Relaxed structures: MgZn2O3

In MgZn2O3, a fraction x of the Zn atoms was replaced by Cd. Every composition used one cell of 12 atoms with 4 of these sites, and the atoms and the lattice relaxed.

MgZn2O3 (Cc), relaxed in WC (SIESTA):
{"group": "Cc", "cell": {"a": 5.593, "b": 9.68, "c": 5.607, "beta": 109.65}, "sites": [["Mg", "4a", 0.0001, 0.0851, 0], ["O", "4a", 0.1224, 0.0824, 0.3739], ["O", "4a", 0.1234, 0.2514, 0.8723], ["O", "4a", 0.1238, 0.4162, 0.3722], ["Zn", "4a", 0.4969, 0.0823, 0.4973], ["Zn", "4a", 0.4991, 0.2502, 0.9974]]}

Mg2Zn3CdO6 (P1), relaxed in PBEsol (our DFT code):
12
Lattice="2.8351 -4.9166 -0.0055 2.8349 4.9165 0.0055 -1.9079 0.006 5.3538" pbc="T T T"
Mg 2.831 -4.13 -0.004
O 2.688 2.456 1.949
O 2.908 -0.671 1.951
O 0.055 0.666 1.959
Cd 1.899 -2.456 2.649
Zn 1.869 0.827 2.673
Mg 1.885 4.076 2.683
O -0.969 -0.822 4.66
O 1.876 0.846 4.665
O 1.839 -2.446 4.826
Zn 0.907 -0.769 5.336
Zn 0.922 2.466 5.34

Mg2Zn3CdO6 (P1), relaxed in WC (SIESTA):
12
Lattice="2.8446 -4.9346 -0.0059 2.8464 4.9356 0.0092 -1.9119 0.0078 5.3729" pbc="T T T"
Mg 2.842 -4.145 -0.003
O 2.919 -0.668 1.956
O 0.058 0.67 1.972
O 2.699 2.46 1.955
Cd 1.905 -2.46 2.659
Zn 1.878 0.83 2.688
Mg 1.893 4.088 2.697
O -0.967 -0.83 4.682
O 1.883 0.852 4.681
O 1.85 -2.446 4.845
Zn 0.915 -0.765 5.354
Zn 0.928 2.475 5.36

MgZnCdO3 (P1), relaxed in r2SCAN (our DFT code):
12
Lattice="2.8838 -5.0314 0.0217 2.8842 5.0316 0.0305 -1.8917 0.0047 5.4058" pbc="T T T"
Mg 2.887 -4.246 0.026
O 0.081 0.664 1.983
O 2.743 2.543 1.997
O 2.95 -0.684 2.165
Cd 1.932 -2.552 2.685
Zn 1.915 0.894 2.721
Mg 1.923 4.18 2.731
O -1.077 -0.844 4.666
O 2.052 1.01 4.714
O 2.004 -2.666 4.868
Cd 0.988 -0.793 5.386
Zn 0.992 2.53 5.42

MgZnCdO3 (P1), relaxed in WC (SIESTA):
12
Lattice="2.897 -5.0431 0.0176 2.8936 5.0412 0.0255 -1.9079 0.0049 5.4345" pbc="T T T"
Mg 2.898 -4.25 0.023
O 0.08 0.673 1.999
O 2.757 2.532 1.993
O 2.952 -0.69 2.168
Cd 1.934 -2.558 2.698
Zn 1.918 0.892 2.728
Mg 1.929 4.179 2.743
O -1.085 -0.853 4.699
O 2.042 1.014 4.721
O 2.007 -2.656 4.885
Cd 0.983 -0.788 5.414
Zn 0.988 2.531 5.444

Mg2ZnCd3O6 (P1), relaxed in PBEsol (our DFT code):
12
Lattice="2.9304 -5.0971 -0.0072 2.9372 5.1011 -0.0098 -1.9905 -0.0027 5.5406" pbc="T T T"
O 3.063 -0.864 1.957
O -0.079 0.718 1.958
O 2.841 2.681 2.119
Cd 1.97 -2.562 2.761
Cd 1.935 0.819 2.75
Mg 1.945 4.287 2.754
O -0.941 -0.696 4.765
O 1.746 -2.563 4.941
O 1.974 0.72 4.935
Mg 0.932 -4.277 5.531
Zn 0.917 -0.855 5.519
Cd 0.955 2.594 5.49

Mg2ZnCd3O6 (P1), relaxed in WC (SIESTA):
12
Lattice="2.9455 -5.1252 -0.0051 2.9518 5.1288 -0.0046 -1.9936 -0.0009 5.5694" pbc="T T T"
O 3.082 -0.869 1.966
O -0.077 0.726 1.972
O 2.855 2.692 2.136
Cd 1.979 -2.572 2.776
Cd 1.948 0.818 2.768
Mg 1.958 4.311 2.775
O -0.935 -0.701 4.795
O 1.763 -2.569 4.966
O 1.988 0.723 4.963
Cd 0.965 2.607 5.527
Mg 0.946 -4.296 5.563
Zn 0.93 -0.856 5.551

MgCd2O3 (Cc), relaxed in WC (SIESTA):
{"group": "Cc", "cell": {"a": 5.998, "b": 10.475, "c": 5.967, "beta": 108.76}, "sites": [["Cd", "4a", 0.0053, 0.4163, 0.0039], ["Cd", "4a", 0.4997, 0.2561, 0.0036], ["Mg", "4a", 0.0014, 0.0801, 0.0014], ["O", "4a", 0.3513, 0.0854, 0.1153], ["O", "4a", 0.3844, 0.2638, 0.6148], ["O", "4a", 0.3921, 0.4313, 0.148]]}
